Relaxed structures: Cu2ZnGeSe4

In Cu2ZnGeSe4, one Zn atom in 4 was replaced by Li, Cd or Hg. All runs used one cell of 32 atoms, in which the atoms and the lattice relaxed.

Cu2ZnGeSe4 (I-42m), relaxed in vdW-DF2 (VASP):
{"group": "I-42m", "cell": {"a": 5.854, "c": 11.687}, "sites": [["Cu", "4d", 0, 0.5, 0.25], ["Ge", "2b", 0, 0, 0.5], ["Se", "8i", 0.2476, 0.2476, 0.63], ["Zn", "2a", 0, 0, 0]]}

Cu2ZnGeSe4 (I-42m), relaxed in r2SCAN+D3(BJ) (our DFT code):
{"group": "I-42m", "cell": {"a": 5.55, "c": 11.11}, "sites": [["Cu", "4d", 0, 0.5, 0.25], ["Ge", "2b", 0, 0, 0.5], ["Se", "8i", 0.2452, 0.2452, 0.6292], ["Zn", "2a", 0, 0, 0]]}

Li substituting for Zn in Cu2ZnGeSe4 (I-42m), 1 in 4, relaxed in r2SCAN (our DFT code):
{"group": "I-4m2", "cell": {"a": 7.902, "c": 22.296}, "sites": [["Cu", "16j", 0.2483, 0.2502, 0.3758], ["Ge", "4e", 0, 0, 0.249], ["Ge", "4f", 0, 0.5, 0.0038], ["Li", "2a", 0, 0, 0], ["Se", "8i", 0, 0.2435, 0.3142], ["Se", "8i", 0, 0.2462, 0.8154], ["Se", "8i", 0, 0.2558, 0.0651], ["Se", "8i", 0, 0.2568, 0.5635], ["Zn", "2b", 0, 0, 0.5], ["Zn", "2c", 0, 0.5, 0.25], ["Zn", "2d", 0, 0.5, 0.75]]}

Li substituting for Zn in Cu2ZnGeSe4 (I-42m), 1 in 4, relaxed in PBEsol (our DFT code):
{"group": "I-4m2", "cell": {"a": 7.863, "c": 22.104}, "sites": [["Cu", "16j", 0.2484, 0.2501, 0.3757], ["Ge", "4e", 0, 0, 0.2489], ["Ge", "4f", 0, 0.5, 0.0037], ["Li", "2a", 0, 0, 0], ["Se", "8i", 0, 0.2451, 0.3151], ["Se", "8i", 0, 0.248, 0.8163], ["Se", "8i", 0, 0.2538, 0.0659], ["Se", "8i", 0, 0.2552, 0.5644], ["Zn", "2b", 0, 0, 0.5], ["Zn", "2c", 0, 0.5, 0.25], ["Zn", "2d", 0, 0.5, 0.75]]}

Li substituting for Zn in Cu2ZnGeSe4 (I-42m), 1 in 4, relaxed in vdW-DF2 (VASP):
{"group": "I-4m2", "cell": {"a": 8.258, "c": 23.332}, "sites": [["Cu", "16j", 0.2475, 0.2515, 0.1238], ["Ge", "4e", 0, 0, 0.2493], ["Ge", "4f", 0, 0.5, 0.0032], ["Li", "2a", 0, 0, 0], ["Se", "8i", 0, 0.2455, 0.3147], ["Se", "8i", 0, 0.2474, 0.8157], ["Se", "8i", 0, 0.253, 0.0642], ["Se", "8i", 0, 0.2549, 0.564], ["Zn", "2b", 0, 0, 0.5], ["Zn", "2c", 0, 0.5, 0.25], ["Zn", "2d", 0, 0.5, 0.75]]}

Li substituting for Zn in Cu2ZnGeSe4 (I-42m), 1 in 4, relaxed in r2SCAN+D3(BJ) (our DFT code):
{"group": "I-4m2", "cell": {"a": 7.852, "c": 22.17}, "sites": [["Cu", "16j", 0.2484, 0.2504, 0.3758], ["Ge", "4e", 0, 0, 0.249], ["Ge", "4f", 0, 0.5, 0.0036], ["Li", "2a", 0, 0, 0], ["Se", "8i", 0, 0.2439, 0.3143], ["Se", "8i", 0, 0.2464, 0.8155], ["Se", "8i", 0, 0.2546, 0.0648], ["Se", "8i", 0, 0.2565, 0.5636], ["Zn", "2b", 0, 0, 0.5], ["Zn", "2c", 0, 0.5, 0.25], ["Zn", "2d", 0, 0.5, 0.75]]}

Cd substituting for Zn in Cu2ZnGeSe4 (I-42m), 1 in 4, relaxed in r2SCAN (our DFT code):
{"group": "I-4m2", "cell": {"a": 7.961, "c": 22.323}, "sites": [["Cd", "2a", 0, 0, 0], ["Cu", "16j", 0.2446, 0.2484, 0.6261], ["Ge", "4e", 0, 0, 0.2483], ["Ge", "4f", 0, 0.5, 0.0016], ["Se", "8i", 0, 0.2419, 0.3131], ["Se", "8i", 0, 0.2462, 0.8152], ["Se", "8i", 0, 0.2559, 0.5637], ["Se", "8i", 0, 0.267, 0.0693], ["Zn", "2b", 0, 0, 0.5], ["Zn", "2c", 0, 0.5, 0.25], ["Zn", "2d", 0, 0.5, 0.75]]}

Cd substituting for Zn in Cu2ZnGeSe4 (I-42m), 1 in 4, relaxed in PBEsol (our DFT code):
{"group": "I-4m2", "cell": {"a": 7.928, "c": 22.114}, "sites": [["Cd", "2a", 0, 0, 0], ["Cu", "16j", 0.245, 0.2484, 0.6262], ["Ge", "4e", 0, 0, 0.2483], ["Ge", "4f", 0, 0.5, 0.0013], ["Se", "8i", 0, 0.2437, 0.314], ["Se", "8i", 0, 0.248, 0.8161], ["Se", "8i", 0, 0.2539, 0.5647], ["Se", "8i", 0, 0.2652, 0.0701], ["Zn", "2b", 0, 0, 0.5], ["Zn", "2c", 0, 0.5, 0.25], ["Zn", "2d", 0, 0.5, 0.75]]}

Cd substituting for Zn in Cu2ZnGeSe4 (I-42m), 1 in 4, relaxed in vdW-DF2 (VASP):
{"group": "I-4m2", "cell": {"a": 8.342, "c": 23.362}, "sites": [["Cd", "2a", 0, 0, 0], ["Cu", "16j", 0.245, 0.2483, 0.6262], ["Ge", "4e", 0, 0, 0.2484], ["Ge", "4f", 0, 0.5, 0.0013], ["Se", "8i", 0, 0.2444, 0.3136], ["Se", "8i", 0, 0.2488, 0.8156], ["Se", "8i", 0, 0.253, 0.5643], ["Se", "8i", 0, 0.2649, 0.0694], ["Zn", "2b", 0, 0, 0.5], ["Zn", "2c", 0, 0.5, 0.25], ["Zn", "2d", 0, 0.5, 0.75]]}

Cd substituting for Zn in Cu2ZnGeSe4 (I-42m), 1 in 4, relaxed in r2SCAN+D3(BJ) (our DFT code):
{"group": "I-4m2", "cell": {"a": 7.915, "c": 22.187}, "sites": [["Cd", "2a", 0, 0, 0], ["Cu", "16j", 0.2444, 0.2483, 0.6262], ["Ge", "4e", 0, 0, 0.2482], ["Ge", "4f", 0, 0.5, 0.0016], ["Se", "8i", 0, 0.2421, 0.3131], ["Se", "8i", 0, 0.2466, 0.8153], ["Se", "8i", 0, 0.2557, 0.5637], ["Se", "8i", 0, 0.2668, 0.0695], ["Zn", "2b", 0, 0, 0.5], ["Zn", "2c", 0, 0.5, 0.25], ["Zn", "2d", 0, 0.5, 0.75]]}

Cd substituting for Zn in Cu2ZnGeSe4 (I-42m), 1 in 4, relaxed in HSE06 (our DFT code):
{"group": "I-4m2", "cell": {"a": 7.985, "c": 22.535}, "sites": [["Cd", "2a", 0, 0, 0], ["Cu", "16j", 0.2449, 0.2486, 0.626], ["Ge", "4e", 0, 0, 0.2486], ["Ge", "4f", 0, 0.5, 0.0015], ["Se", "8i", 0, 0.2397, 0.3123], ["Se", "8i", 0, 0.2433, 0.814], ["Se", "8i", 0, 0.2588, 0.5626], ["Se", "8i", 0, 0.2685, 0.0678], ["Zn", "2b", 0, 0, 0.5], ["Zn", "2c", 0, 0.5, 0.25], ["Zn", "2d", 0, 0.5, 0.75]]}

Hg substituting for Zn in Cu2ZnGeSe4 (I-42m), 1 in 4, relaxed in r2SCAN (our DFT code):
{"group": "I-4m2", "cell": {"a": 7.966, "c": 22.328}, "sites": [["Cu", "16j", 0.2444, 0.248, 0.6262], ["Ge", "4e", 0, 0, 0.2481], ["Ge", "4f", 0, 0.5, 0.0017], ["Hg", "2a", 0, 0, 0], ["Se", "8i", 0, 0.2416, 0.313], ["Se", "8i", 0, 0.2465, 0.8153], ["Se", "8i", 0, 0.2559, 0.5636], ["Se", "8i", 0, 0.2684, 0.07], ["Zn", "2b", 0, 0, 0.5], ["Zn", "2c", 0, 0.5, 0.25], ["Zn", "2d", 0, 0.5, 0.75]]}

Hg substituting for Zn in Cu2ZnGeSe4 (I-42m), 1 in 4, relaxed in PBEsol (our DFT code):
{"group": "I-4m2", "cell": {"a": 7.933, "c": 22.117}, "sites": [["Cu", "16j", 0.2446, 0.2481, 0.6262], ["Ge", "4e", 0, 0, 0.248], ["Ge", "4f", 0, 0.5, 0.0015], ["Hg", "2a", 0, 0, 0], ["Se", "8i", 0, 0.2434, 0.3139], ["Se", "8i", 0, 0.2483, 0.8162], ["Se", "8i", 0, 0.2541, 0.5646], ["Se", "8i", 0, 0.2665, 0.0708], ["Zn", "2b", 0, 0, 0.5], ["Zn", "2c", 0, 0.5, 0.25], ["Zn", "2d", 0, 0.5, 0.75]]}

Hg substituting for Zn in Cu2ZnGeSe4 (I-42m), 1 in 4, relaxed in vdW-DF2 (VASP):
{"group": "I-4m2", "cell": {"a": 8.357, "c": 23.345}, "sites": [["Cu", "16j", 0.2444, 0.248, 0.6263], ["Ge", "4e", 0, 0, 0.248], ["Ge", "4f", 0, 0.5, 0.0017], ["Hg", "2a", 0, 0, 0], ["Se", "8i", 0, 0.2438, 0.3133], ["Se", "8i", 0, 0.2492, 0.8158], ["Se", "8i", 0, 0.2532, 0.5641], ["Se", "8i", 0, 0.2679, 0.0708], ["Zn", "2b", 0, 0, 0.5], ["Zn", "2c", 0, 0.5, 0.25], ["Zn", "2d", 0, 0.5, 0.75]]}

Hg substituting for Zn in Cu2ZnGeSe4 (I-42m), 1 in 4, relaxed in r2SCAN+D3(BJ) (our DFT code):
{"group": "I-4m2", "cell": {"a": 7.919, "c": 22.193}, "sites": [["Cu", "16j", 0.2441, 0.248, 0.6262], ["Ge", "4e", 0, 0, 0.2479], ["Ge", "4f", 0, 0.5, 0.0017], ["Hg", "2a", 0, 0, 0], ["Se", "8i", 0, 0.2418, 0.3129], ["Se", "8i", 0, 0.2469, 0.8154], ["Se", "8i", 0, 0.2557, 0.5636], ["Se", "8i", 0, 0.2682, 0.0702], ["Zn", "2b", 0, 0, 0.5], ["Zn", "2c", 0, 0.5, 0.25], ["Zn", "2d", 0, 0.5, 0.75]]}

Hg substituting for Zn in Cu2ZnGeSe4 (I-42m), 1 in 4, relaxed in HSE06 (our DFT code):
{"group": "I-4m2", "cell": {"a": 7.986, "c": 22.547}, "sites": [["Cu", "16j", 0.2447, 0.2484, 0.626], ["Ge", "4e", 0, 0, 0.2484], ["Ge", "4f", 0, 0.5, 0.0015], ["Hg", "2a", 0, 0, 0], ["Se", "8i", 0, 0.2396, 0.3122], ["Se", "8i", 0, 0.2434, 0.8141], ["Se", "8i", 0, 0.2588, 0.5625], ["Se", "8i", 0, 0.2693, 0.0683], ["Zn", "2b", 0, 0, 0.5], ["Zn", "2c", 0, 0.5, 0.25], ["Zn", "2d", 0, 0.5, 0.75]]}
